Relaxed structures: MoTlOI4

Sheets with different numbers of (100) layers were taken from layered MoTlOI4, stacked as in the bulk. Indices refer to the conventional cell of the ordered crystal (C2). Each sheet stands free in vacuum, and its atoms and in-plane lattice relaxed.

MoTlOI4 (C2), spin-polarized, not the ground state, relaxed in rVV10:
{"group": "C2", "cell": {"a": 14.287, "b": 3.957, "c": 8.342, "beta": 107.56}, "sites": [["I", "4c", 0.1412, 0.4791, 0.3357], ["I", "4c", 0.1478, 0.4815, 0.8069], ["Mo", "2b", 0, 0.5508, 0.5], ["O", "2b", 0, 0.9982, 0.5], ["Tl", "2a", 0, 0.9826, 0]]}

A sheet of MoTlOI4 (C2), 1 layer, spin-polarized, not the ground state, relaxed in r2SCAN+rVV10:
7
Lattice="4.0082 0 0 0 8.1739 0 0 0 17.0276" pbc="T T F"
I 2.04 2.187 6.572
I 2.04 5.987 6.572
Tl 0.02 0 8.514
Mo 1.682 4.087 8.514
O 3.976 4.087 8.514
I 2.04 2.187 10.456
I 2.04 5.987 10.456

A sheet of MoTlOI4 (C2), 1 layer, spin-polarized, not the ground state, relaxed in rVV10:
7
Lattice="3.9203 0 0 0 8.3259 0 0 0 17.0276" pbc="T T F"
I 1.977 2.227 6.522
I 1.977 6.099 6.522
Tl 0.005 0 8.514
Mo 1.743 4.163 8.514
O 3.88 4.163 8.514
I 1.977 2.227 10.506
I 1.977 6.099 10.505

A sheet of MoTlOI4 (C2), 2 layers, spin-polarized, not the ground state, relaxed in r2SCAN+rVV10:
14
Lattice="4.0103 0 0 0 8.1756 0 0 0 23.8395" pbc="T T F"
I 2.036 2.181 6.543
I 2.046 5.98 6.566
Mo 1.68 4.066 8.497
O 3.976 4.073 8.503
Tl 0.024 8.153 8.5
I 2.046 2.144 10.4
I 2.039 5.963 10.463
I 0.034 0.099 13.376
I 0.041 3.919 13.44
O 1.971 1.989 15.336
Mo 3.686 1.997 15.342
Tl 2.029 6.086 15.339
I 0.041 0.083 17.273
I 0.031 3.882 17.296

A sheet of MoTlOI4 (C2), 2 layers, spin-polarized, not the ground state, relaxed in rVV10:
14
Lattice="3.9342 0 0 0 8.3288 0 0 0 23.8395" pbc="T T F"
I 1.982 2.224 6.491
I 1.988 6.087 6.51
Mo 1.736 4.142 8.495
O 3.892 4.149 8.502
Tl 0.009 8.298 8.481
I 1.99 2.176 10.433
I 1.988 6.081 10.501
I 0.021 0.095 13.339
I 0.023 4.001 13.406
O 1.924 2.027 15.337
Mo 3.703 2.035 15.345
Tl 1.976 6.207 15.358
I 0.021 0.089 17.33
I 0.015 3.952 17.348

A sheet of MoTlOI4 (C2), 3 layers, spin-polarized, not the ground state, relaxed in r2SCAN+rVV10:
21
Lattice="4.0041 0 0 0 8.1825 0 0 0 30.6514" pbc="T T F"
I 2.035 2.222 6.531
I 2.044 6.023 6.557
Tl 0.025 0.013 8.491
Mo 1.683 4.106 8.486
O 3.971 4.114 8.492
I 2.043 2.18 10.386
I 2.038 5.999 10.457
I 0.026 0.097 13.346
I 0.04 3.916 13.437
O 1.961 1.977 15.326
Mo 3.678 1.977 15.326
Tl 2.022 6.068 15.326
I 0.04 0.037 17.215
I 0.026 3.856 17.305
I 2.038 6.137 20.195
I 2.043 1.773 20.266
Tl 0.025 3.94 22.16
Mo 1.683 8.03 22.166
O 3.971 8.022 22.16
I 2.035 1.732 24.121
I 2.044 6.113 24.094

A sheet of MoTlOI4 (C2), 3 layers, spin-polarized, not the ground state, relaxed in rVV10:
21
Lattice="3.9386 0 0 0 8.3362 0 0 0 30.6514" pbc="T T F"
I 1.986 2.257 6.491
I 1.992 6.123 6.515
Mo 1.733 4.174 8.495
O 3.896 4.181 8.502
Tl 0.01 8.335 8.482
I 1.992 2.204 10.428
I 1.991 6.109 10.501
I 0.018 0.092 13.31
I 0.025 3.996 13.401
O 1.923 2.014 15.326
Mo 3.699 2.014 15.326
Tl 1.983 6.182 15.326
I 0.025 0.032 17.25
I 0.018 3.935 17.342
I 1.992 1.824 20.224
I 1.991 6.254 20.15
O 3.896 8.183 22.149
Tl 0.01 4.029 22.169
Mo 1.733 8.19 22.156
I 1.992 6.241 24.136
I 1.986 1.771 24.16
